Relaxed structures: Fe2NiB2

In Fe2NiB2, one Fe atom in 16 was replaced by Al or Co. All runs used one cell of 40 atoms, in which the atoms and the lattice relaxed.

Al substituting for Fe in Fe2NiB2 (P4/mbm), 1 in 16, spin-polarized, relaxed in PBEsol:
{"group": "Imm2", "cell": {"a": 7.448, "b": 11.872, "c": 7.53}, "sites": [["Al", "2b", 0, 0.5, 0.3199], ["B", "4d", 0, 0.1233, 0.8812], ["B", "4d", 0, 0.1251, 0.1206], ["B", "4d", 0, 0.3683, 0.1124], ["B", "4d", 0, 0.3744, 0.8763], ["B", "8e", 0.1206, 0.3696, 0.5059], ["B", "8e", 0.1216, 0.1232, 0.5015], ["Fe", "2a", 0, 0, 0.3308], ["Fe", "2a", 0, 0, 0.6725], ["Fe", "2b", 0, 0.5, 0.6617], ["Fe", "4c", 0.1693, 0.5, 0.9951], ["Fe", "4c", 0.1713, 0, 0.0034], ["Fe", "4d", 0, 0.2454, 0.6727], ["Fe", "4d", 0, 0.247, 0.3338], ["Fe", "8e", 0.171, 0.249, 0.998], ["Ni", "8e", 0.2436, 0.3759, 0.2507], ["Ni", "8e", 0.2493, 0.3746, 0.7499]]}

Co substituting for Fe in Fe2NiB2 (P4/mbm), 1 in 16, spin-polarized, relaxed in PBEsol:
{"group": "Imm2", "cell": {"a": 7.501, "b": 11.722, "c": 7.498}, "sites": [["B", "4d", 0, 0.1251, 0.3802], ["B", "4d", 0, 0.1252, 0.6215], ["B", "4d", 0, 0.3747, 0.3792], ["B", "4d", 0, 0.3749, 0.6203], ["B", "8e", 0.1204, 0.125, 0.9989], ["B", "8e", 0.1206, 0.3752, 0], ["Co", "2a", 0, 0, 0.8325], ["Fe", "2a", 0, 0, 0.169], ["Fe", "2b", 0, 0.5, 0.1697], ["Fe", "2b", 0, 0.5, 0.8295], ["Fe", "4c", 0.1693, 0.5, 0.4994], ["Fe", "4c", 0.1696, 0, 0.5005], ["Fe", "4d", 0, 0.2502, 0.1704], ["Fe", "4d", 0, 0.2517, 0.8308], ["Fe", "8e", 0.1698, 0.2502, 0.5002], ["Ni", "8e", 0.2491, 0.1247, 0.2498], ["Ni", "8e", 0.2495, 0.1253, 0.7498]]}
